Computed properties of CuNi4Al5 (P4/mmm)

CuNi4Al5 was derived from CoNi4Al5 (P4/mmm) by replacing Co by Cu.

We optimised the atoms and lattice with plane-wave r2SCAN in our DFT code, keeping the symmetry. For comparison we relaxed it with the hybrid HSE06 (our DFT code) and PBEsol (our DFT code).

Computing times, on virtual CPUs of a shared AMD EPYC server
Method | k-points | One run
r2SCAN (our DFT code) | 11×11×2 | 21 s on 1 CPU
PBEsol (our DFT code) | 11×11×2 | 28 s on 1 CPU
rSCAN (VASP) | 11×11×2 | not given
OFR2 (VASP) | 11×11×2 | not given
HSE06 (our DFT code) | 10×10×2 | 43 s on 4 CPUs
One run is the wall time to compute the 10-atom cell from scratch, at fixed geometry with those k-points, plus any analysis of its bands, orbitals and charges, which differs between methods.

The properties listed below are for a state with no moment on Ni. The resistivity is only the part that phonons cause in a perfect, ordered crystal, by the Boltzmann equation with harmonic phonons and no thermal expansion. In tests, half of 74 compounds measured 1.1 to 2 times r2SCAN's value, or 1.2 to 2.1 times PBEsol's, in part from their defects. A quarter measured more, carbides often several times as much, and a few about a third less than was computed. The mean over directions is the inverse of the mean conductivity, and is near a polycrystal's value. HSE06 tends to make a metal's bands too wide and its moments too large, so a GGA is often nearer to measurement.

Method | Formation energy (eV/atom) | Volume per atom (Å³) | Resistivity from phonons at 300 K (mean over directions), in μΩ cm | Bulk modulus (GPa)
r2SCAN | −0.596 | 11.96 | 6.7 | n/a
HSE06 | −0.634 | 12.02 | n/a | n/a
PBEsol | −0.589 | 11.94 | 6.8 | 164

It has no band gap in r2SCAN, and the states at the Fermi level are mainly Ni d and Al p. It has none in HSE06 either. The force field EAM has no result, as it relaxes the crystal to another structure.

A sample of this composition has been made, with a cell that fits Pm-3m (Garcia-Galan et al., 2002).

At 0 K, r2SCAN finds no imaginary vibration in a supercell of 500 atoms.

The crystal is tetragonal (P4/mmm). Its primitive cell in fractional coordinates:
a, b, c = 2.889, 2.889, 14.322 Å; α, β, γ = 90°, 90°, 90°
Al 0.5 0.5 0.5
Al 0.5 0.5 0.1076
Al 0.5 0.5 0.8924
Al 0.5 0.5 0.3036
Al 0.5 0.5 0.6964
Cu 0 0 0
Ni 0 0 0.2035
Ni 0 0 0.7965
Ni 0 0 0.4015
Ni 0 0 0.5985